Relaxed structures: Y2Si2O7

In Y2Si2O7, one O atom in 21 (site 1 of 3) was replaced by Ge or Br. All runs used one cell of 33 atoms, in which the atoms and the lattice relaxed.

Ge substituting for O (site 1 of 3) in Y2Si2O7 (C2/m), 1 in 21, relaxed in HSE06:
{"group": "C2/m", "cell": {"a": 13.239, "b": 8.802, "c": 7.612, "beta": 94.8}, "sites": [["Ge", "2a", 0, 0, 0], ["O", "4i", 0.0642, 0, 0.677], ["O", "4i", 0.1084, 0.5, 0.9892], ["O", "4i", 0.1718, 0.5, 0.6697], ["O", "4i", 0.237, 0.5, 0.3588], ["O", "8j", 0.0038, 0.3493, 0.73], ["O", "8j", 0.1555, 0.15, 0.3841], ["O", "8j", 0.2008, 0.1587, 0.888], ["Si", "4i", 0.071, 0.5, 0.7809], ["Si", "4i", 0.1754, 0, 0.7879], ["Si", "4i", 0.2246, 0, 0.4299], ["Y", "4h", 0, 0.1959, 0.5], ["Y", "8j", 0.1364, 0.2679, 0.1219]]}

Ge substituting for O (site 1 of 3) in Y2Si2O7 (C2/m), 1 in 21, relaxed in PBEsol:
{"group": "C2/m", "cell": {"a": 13.181, "b": 8.795, "c": 7.576, "beta": 95.14}, "sites": [["Ge", "2a", 0, 0, 0], ["O", "4i", 0.0619, 0, 0.6777], ["O", "4i", 0.1095, 0.5, 0.9927], ["O", "4i", 0.1713, 0.5, 0.668], ["O", "4i", 0.2353, 0.5, 0.3527], ["O", "8j", 0.0028, 0.3483, 0.7312], ["O", "8j", 0.1553, 0.1514, 0.3879], ["O", "8j", 0.1995, 0.1619, 0.8889], ["Si", "4i", 0.0708, 0.5, 0.7824], ["Si", "4i", 0.1739, 0, 0.7925], ["Si", "4i", 0.225, 0, 0.4335], ["Y", "4h", 0, 0.1964, 0.5], ["Y", "8j", 0.137, 0.2687, 0.1246]]}

Ge substituting for O (site 1 of 3) in Y2Si2O7 (C2/m), 1 in 21, relaxed in r2SCAN:
{"group": "C2/m", "cell": {"a": 13.215, "b": 8.782, "c": 7.632, "beta": 95.23}, "sites": [["Ge", "2a", 0, 0, 0], ["O", "4i", 0.064, 0, 0.676], ["O", "4i", 0.1096, 0.5, 0.9893], ["O", "4i", 0.1706, 0.5, 0.6674], ["O", "4i", 0.2351, 0.5, 0.3556], ["O", "8j", 0.0032, 0.3491, 0.7312], ["O", "8j", 0.1567, 0.1507, 0.3874], ["O", "8j", 0.1995, 0.1598, 0.8873], ["Si", "4i", 0.0711, 0.5, 0.7815], ["Si", "4i", 0.1755, 0, 0.7876], ["Si", "4i", 0.2261, 0, 0.4326], ["Y", "4h", 0, 0.1969, 0.5], ["Y", "8j", 0.1368, 0.2675, 0.1238]]}

Br substituting for O (site 1 of 3) in Y2Si2O7 (C2/m), 1 in 21, spin-polarized, relaxed in HSE06:
{"group": "C2/m", "cell": {"a": 13.064, "b": 8.955, "c": 7.638, "beta": 96.21}, "sites": [["Br", "2a", 0, 0, 0], ["O", "4i", 0.0703, 0, 0.648], ["O", "4i", 0.1105, 0.5, 0.9829], ["O", "4i", 0.1665, 0.5, 0.6581], ["O", "4i", 0.2335, 0.5, 0.3507], ["O", "8j", 0.0002, 0.3515, 0.2747], ["O", "8j", 0.1587, 0.1481, 0.3778], ["O", "8j", 0.1959, 0.153, 0.8954], ["Si", "4i", 0.0686, 0.5, 0.7748], ["Si", "4i", 0.173, 0, 0.7863], ["Si", "4i", 0.2267, 0, 0.4335], ["Y", "4h", 0, 0.1955, 0.5], ["Y", "8j", 0.1376, 0.2767, 0.1246]]}

Br substituting for O (site 1 of 3) in Y2Si2O7 (C2/m), 1 in 21, spin-polarized, relaxed in PBEsol:
{"group": "C2/m", "cell": {"a": 13.007, "b": 8.923, "c": 7.631, "beta": 96.36}, "sites": [["Br", "2a", 0, 0, 0], ["O", "4i", 0.0692, 0, 0.6473], ["O", "4i", 0.1118, 0.5, 0.9858], ["O", "4i", 0.1659, 0.5, 0.6561], ["O", "4i", 0.2318, 0.5, 0.3453], ["O", "8j", 0.0008, 0.3501, 0.273], ["O", "8j", 0.1585, 0.1499, 0.3814], ["O", "8j", 0.1947, 0.1552, 0.8974], ["Si", "4i", 0.0686, 0.5, 0.7767], ["Si", "4i", 0.1715, 0, 0.7896], ["Si", "4i", 0.2268, 0, 0.4372], ["Y", "4h", 0, 0.1966, 0.5], ["Y", "8j", 0.1387, 0.2772, 0.1274]]}

Br substituting for O (site 1 of 3) in Y2Si2O7 (C2/m), 1 in 21, spin-polarized, relaxed in r2SCAN:
{"group": "C2/m", "cell": {"a": 13.054, "b": 8.937, "c": 7.659, "beta": 96.65}, "sites": [["Br", "2a", 0, 0, 0], ["O", "4i", 0.0702, 0, 0.648], ["O", "4i", 0.1115, 0.5, 0.9832], ["O", "4i", 0.1654, 0.5, 0.6564], ["O", "4i", 0.2319, 0.5, 0.3485], ["O", "8j", 0.0004, 0.3511, 0.2735], ["O", "8j", 0.1596, 0.1486, 0.3802], ["O", "8j", 0.1955, 0.1538, 0.8945], ["Si", "4i", 0.0687, 0.5, 0.7754], ["Si", "4i", 0.1736, 0, 0.7859], ["Si", "4i", 0.2281, 0, 0.4353], ["Y", "4h", 0, 0.1965, 0.5], ["Y", "8j", 0.1376, 0.2757, 0.1251]]}
